Computed properties of ScNbSi (P4/nmm)

The starting structure is a calculated one from the Alexandria database (agm002242483).

VASP relaxed the cell in r2SCAN, with PBE PAW potentials (Si, Sc_sv, Nb_sv), a 450 eV cutoff, Gaussian smearing of 0.1 eV. That geometry also served for the hybrid HSE06 (VASP). A copy was also relaxed with PBEsol (GPAW) and the machine-learned potential PET-OMAD-S.

Computing times, on virtual CPUs of a shared AMD EPYC server
Method | k-points | One run
r2SCAN (VASP) | 9×9×5 | not given
r2SCAN (GPAW) | 9×9×5 | 2.2 min on 8 CPUs
PBEsol (GPAW) | 9×9×5 | 2.5 min on 2 CPUs
MVS (VASP) | 9×9×5 | not given
r2SCAN+rVV10 (VASP) | 9×9×5 | not given
HSE06 (VASP) | 8×8×6 | not given
PET-OMAD-S | n/a | under 1 s on 1 CPU
PBEsol+DMFT (w2dynamics) | 10×10×6 | not given
One run is the wall time to compute the 6-atom cell from scratch, at fixed geometry with those k-points, plus any analysis of its bands, orbitals and charges, which differs between methods. HSE06 (VASP) takes its exact exchange from every second k-point along each axis. DMFT's k-points and times are for primitive cells, which can have fewer atoms, and one run covers its bands and all the iterations of its loop.

HSE06 tends to make a metal's bands too wide and its moments too large, so a GGA is often nearer to measurement. The density of states is a broadened average over interpolated bands, and can be 20% or more from the value at the Fermi level itself.

Method | Formation energy (eV/atom) | Volume per atom (Å³) | Density of states at E_F (states/eV per atom) | Highest phonon at Γ (cm⁻¹)
r2SCAN | −0.693 | 18.59 | 0.93 | n/a
HSE06 | n/a | n/a | 0.68 | n/a
PBEsol | −0.686 | 18.04 | 0.96 | 334
PET-OMAD-S | −0.690 | 18.13 | n/a | 324

It has no band gap in r2SCAN, and the states at the Fermi level are mainly Sc d and Nb d. It has none in HSE06 either. Dynamical mean-field theory (PBEsol+DMFT in w2dynamics; U = 3 eV and J = 0.48 eV on Nb d) describes the paramagnet at 600 K. Such results depend on U and J. The paramagnet is a Fermi liquid. It has a mass enhancement of 1.0 and no large unscreened d moment.

At 0 K, PBEsol finds no imaginary vibration at the zone centre, though PET-OMAD-S finds it unstable against strain.

Tetragonal, P4/nmm (No. 129, origin choice 1), with a = 3.895 Å, c = 7.349 Å
Si 2c (0, 1/2, 0.259)
Sc 2c (1/2, 0, 0.354)
Nb 2a (0, 0, 0)